Relaxed structures: CdSe

Films of CdSe with (11-20) faces were cut to different thicknesses. Each has the bulk's composition, and bare surfaces. The in-plane lattice was held at the bulk's, and all atoms relaxed.

The (11-20) surface of CdSe (P63mc), 4.3 Å film, relaxed in PBEsol (VASP):
8
Lattice="7.0308 0 0 0 7.4618 0 0 0 15.1478" pbc="T T F"
Se 4.517 1.222 6.279
Se 1.002 6.24 6.279
Cd 6.902 0.904 7.22
Cd 3.387 6.558 7.22
Cd 3.387 2.827 7.928
Cd 6.902 4.635 7.928
Se 1.002 2.509 8.869
Se 4.517 4.953 8.869

The (11-20) surface of CdSe (P63mc), 6.4 Å film, relaxed in PBEsol (VASP):
12
Lattice="7.0308 0 0 0 7.4618 0 0 0 17.2955" pbc="T T F"
Se 4.427 1.417 6.331
Se 0.911 6.045 6.331
Cd 6.851 0.826 6.929
Cd 3.335 6.636 6.929
Cd 3.689 2.443 8.648
Se 0.982 2.451 8.648
Cd 0.174 5.018 8.648
Se 4.497 5.011 8.648
Cd 6.851 0.826 10.367
Cd 3.335 6.636 10.367
Se 4.427 1.417 10.964
Se 0.911 6.045 10.964

The (11-20) surface of CdSe (P63mc), 8.6 Å film, relaxed in PBEsol (VASP):
16
Lattice="7.0308 0 0 0 7.4618 0 0 0 19.4433" pbc="T T F"
Se 4.418 1.355 6.291
Se 0.903 6.106 6.291
Cd 6.81 0.825 7.053
Cd 3.295 6.637 7.053
Cd 3.624 2.478 8.504
Cd 0.109 4.984 8.504
Se 0.955 2.468 8.707
Se 4.47 4.994 8.707
Se 4.47 1.263 10.737
Se 0.955 6.199 10.737
Cd 0.109 1.253 10.939
Cd 3.624 6.209 10.939
Cd 3.295 2.906 12.39
Cd 6.81 4.556 12.39
Se 0.903 2.375 13.152
Se 4.418 5.086 13.152
